Relaxed structures: Li2S

Films of Li2S with (110) faces were cut to different thicknesses. Each has the bulk's composition, and bare surfaces. The in-plane lattice was held at the bulk's, and all atoms relaxed.

Li2S (Fm-3m), relaxed in rSCAN (GPAW):
{"group": "Fm-3m", "cell": {"a": 5.703}, "sites": [["Li", "8c", 0.25, 0.25, 0.25], ["S", "4a", 0, 0, 0]]}

The (110) surface of Li2S (Fm-3m), 4.0 Å film, relaxed in PBE (GPAW):
6
Lattice="4.0489 0 0 0 5.7261 0 0 0 15.0155" pbc="T T F"
Li 0 1.577 6.613
S 2.024 2.863 6.616
Li 0 4.149 6.613
S 0 0 8.4
Li 2.024 1.286 8.402
Li 2.024 4.44 8.402

The (110) surface of Li2S (Fm-3m), 4.0 Å film, relaxed in rSCAN (GPAW):
6
Lattice="4.0325 0 0 0 5.7028 0 0 0 15.0155" pbc="T T F"
Li 0 1.569 6.61
S 2.016 2.851 6.622
Li 0 4.134 6.61
S 0 0 8.393
Li 2.016 1.282 8.406
Li 2.016 4.42 8.406

The (110) surface of Li2S (Fm-3m), 6.0 Å film, relaxed in r2SCAN (VASP):
9
Lattice="4.0185 0 0 0 5.6831 0 0 0 17.031" pbc="T T F"
S 2.009 2.842 6.534
Li 0 1.569 6.63
Li 0 4.114 6.63
S 0 0 8.516
Li 2.009 1.451 8.516
Li 2.009 4.232 8.516
Li 0 1.569 10.401
Li 0 4.114 10.401
S 2.009 2.842 10.497

The (110) surface of Li2S (Fm-3m), 6.0 Å film, relaxed in PBE (GPAW):
9
Lattice="4.0489 0 0 0 5.7261 0 0 0 17.031" pbc="T T F"
S 2.024 2.863 6.512
Li 0 1.584 6.616
Li 0 4.142 6.616
S 0 0 8.516
Li 2.024 1.464 8.516
Li 2.024 4.262 8.516
Li 0 1.584 10.415
Li 0 4.142 10.415
S 2.024 2.863 10.519

The (110) surface of Li2S (Fm-3m), 6.0 Å film, relaxed in rSCAN (GPAW):
9
Lattice="4.0325 0 0 0 5.7028 0 0 0 17.031" pbc="T T F"
S 2.016 2.851 6.524
Li 0 1.575 6.612
Li 0 4.128 6.612
S 0 0 8.516
Li 2.016 1.455 8.516
Li 2.016 4.248 8.516
Li 0 1.575 10.419
Li 0 4.128 10.419
S 2.016 2.851 10.507

The (110) surface of Li2S (Fm-3m), 8.1 Å film, relaxed in PBE (GPAW):
12
Lattice="4.0489 0 0 0 5.7261 0 0 0 19.0466" pbc="T T F"
S 2.024 2.863 6.544
Li 0 1.582 6.606
Li 0 4.144 6.606
S 0 0 8.454
Li 2.024 1.441 8.516
Li 2.024 4.285 8.516
Li 0 1.422 10.531
Li 0 4.304 10.531
S 2.024 2.863 10.593
Li 2.024 1.281 12.44
Li 2.024 4.445 12.44
S 0 0 12.503

The (110) surface of Li2S (Fm-3m), 8.1 Å film, relaxed in rSCAN (GPAW):
12
Lattice="4.0325 0 0 0 5.7028 0 0 0 19.0466" pbc="T T F"
Li 0 1.572 6.616
S 2.016 2.851 6.563
Li 0 4.131 6.616
S 0 0 8.463
Li 2.016 1.436 8.523
Li 2.016 4.267 8.523
Li 0 1.416 10.524
Li 0 4.287 10.524
S 2.016 2.851 10.584
Li 2.016 1.28 12.431
Li 2.016 4.423 12.431
S 0 0 12.484

The (110) surface of Li2S (Fm-3m), 10.1 Å film, relaxed in PBE (GPAW):
15
Lattice="4.0489 0 0 0 5.7261 0 0 0 21.0621" pbc="T T F"
S 2.024 2.863 6.521
Li 0 1.583 6.602
Li 0 4.143 6.602
S 0 0 8.47
Li 2.024 1.447 8.501
Li 2.024 4.279 8.501
Li 0 1.436 10.531
S 2.024 2.863 10.531
Li 0 4.29 10.531
S 0 0 12.593
Li 2.024 1.447 12.561
Li 2.024 4.279 12.561
Li 0 1.583 14.46
S 2.024 2.863 14.541
Li 0 4.143 14.46

The (110) surface of Li2S (Fm-3m), 10.1 Å film, relaxed in rSCAN (GPAW):
15
Lattice="4.0325 0 0 0 5.7028 0 0 0 21.0621" pbc="T T F"
S 2.016 2.851 6.541
Li 0 1.574 6.608
Li 0 4.129 6.608
S 0 0 8.479
Li 2.016 1.44 8.51
Li 2.016 4.263 8.51
Li 0 1.431 10.531
S 2.016 2.851 10.531
Li 0 4.272 10.531
S 0 0 12.583
Li 2.016 1.44 12.552
Li 2.016 4.263 12.552
Li 0 1.574 14.454
S 2.016 2.851 14.521
Li 0 4.129 14.454
